Tetragonal MnCo2AuN from first principles

MnCo2AuN was modelled from MnCo2CuN (P4/mmm) by replacing Cu by Au.

We optimised the atoms and lattice with plane-wave r2SCAN in our DFT code, keeping the symmetry. We then ran PBEsol+SOC (VASP) on the result. For comparison we relaxed it with the hybrid HSE06 (our DFT code) and PBEsol (our DFT code).

Computing times, on virtual CPUs of a shared Intel Xeon server
Method | k-points | One run
r2SCAN (our DFT code) | 10×10×10 | 2.1 min on 1 CPU
PBEsol (our DFT code) | 10×10×10 | 1.7 min on 1 CPU
PBEsol+SOC (VASP) | 10×10×10 | not given
r2SCAN+rVV10 (our DFT code) | 10×10×10 | 92 s on 1 CPU
HSE06 (our DFT code) | 8×8×8 | 67 s on 8 CPUs
HSE06 (VASP) | 8×8×8 | not given
PBEsol+DMFT (w2dynamics) | 16×16×16 | not given
One run is the wall time to compute the 5-atom cell from scratch, at fixed geometry with those k-points, plus any analysis of its bands, orbitals and charges, which differs between methods. HSE06 (VASP) takes its exact exchange from every second k-point along each axis. DMFT's k-points and times are for primitive cells, which can have fewer atoms, and one run covers its bands and all the iterations of its loop.

r2SCAN tends to overstate a metal's moments. The formation energy's elemental references include antiferromagnetic fcc Mn. HSE06 tends to make a metal's bands too wide and its moments too large, so a GGA is often nearer to measurement. The density of states is a broadened average over interpolated bands, and can be 20% or more from the value at the Fermi level itself. The spins were started parallel, and another order may lie lower.

Formation energy (eV/atom): r2SCAN gives −0.210, HSE06 gives −0.272, PBEsol gives −0.140
Spin moment per atom (μB): r2SCAN gives 1.38, HSE06 gives 1.50, PBEsol gives 1.15, PBEsol+SOC gives 1.21
Volume per atom (Å³): r2SCAN gives 11.68, HSE06 gives 12.16, PBEsol gives 11.12
Bulk modulus (GPa): PBEsol gives 214
Density of states at E_F (states/eV per atom): r2SCAN gives 0.48, HSE06 gives 0.17, PBEsol gives 0.86, PBEsol+SOC gives 0.82
Shear modulus (GPa): PBEsol gives 93
Debye temperature from elasticity (K): PBEsol gives 424
Highest phonon at Γ (cm⁻¹): r2SCAN gives 640, HSE06 gives 659, PBEsol gives 567

It has no band gap in r2SCAN, and the states at the Fermi level are mainly Co d. It has none in HSE06 either. Dynamical mean-field theory (PBEsol+DMFT in w2dynamics; U = 8.1 eV and J = 0.88 eV on Co d; U = 6.8 eV and J = 0.76 eV on Mn d; a static U of 6 eV on N p) describes the paramagnet at 600 K. Such results depend on U and J, and some true Mott insulators stay metals. The paramagnet is a metal whose carriers scatter off the localised d electrons of Mn, so no mass enhancement is given. It has unscreened d moments of up to 3.5 μB.

At 0 K, r2SCAN finds no imaginary vibration at the zone centre.

{"space_group": "P4/mmm (No. 123)", "abc_angstrom": [3.836, 3.836, 3.969], "angles": [90, 90, 90], "sites": [["N", "1b", 0, 0, 0.5], ["Mn", "1a", 0, 0, 0], ["Co", "2e", 0, 0.5, 0.5], ["Au", "1c", 0.5, 0.5, 0]]}